Relaxed structures: Cu2GaAlO4

Biaxial strain was applied to Cu2GaAlO4 in the (0001) plane. Positive strain is tensile. The atoms and the rest of the lattice relaxed, so that the only stress is the imposed one.

Cu2GaAlO4 (P-3m1), +1% biaxial strain in the (0001) plane, relaxed in PBEsol (VASP):
{"group": "P-3m1", "cell": {"a": 2.941, "c": 11.325}, "sites": [["Al", "1b", 0, 0, 0.5], ["Cu", "2d", "1/3", "2/3", 0.2535], ["Ga", "1a", 0, 0, 0], ["O", "2d", "1/3", "2/3", 0.0905], ["O", "2d", "1/3", "2/3", 0.417]]}

Cu2GaAlO4 (P-3m1), +2% biaxial strain in the (0001) plane, relaxed in PBEsol (VASP):
{"group": "P-3m1", "cell": {"a": 2.97, "c": 11.282}, "sites": [["Al", "1b", 0, 0, 0.5], ["Cu", "2d", "1/3", "2/3", 0.2535], ["Ga", "1a", 0, 0, 0], ["O", "2d", "1/3", "2/3", 0.0899], ["O", "2d", "1/3", "2/3", 0.4174]]}

Cu2GaAlO4 (P-3m1), +2% biaxial strain in the (0001) plane, other dimensions held, relaxed in PBEsol (VASP):
{"group": "P-3m1", "cell": {"a": 2.97, "c": 11.368}, "sites": [["Al", "1b", 0, 0, 0.5], ["Cu", "2d", "1/3", "2/3", 0.2535], ["Ga", "1a", 0, 0, 0], ["O", "2d", "1/3", "2/3", 0.0901], ["O", "2d", "1/3", "2/3", 0.4172]]}
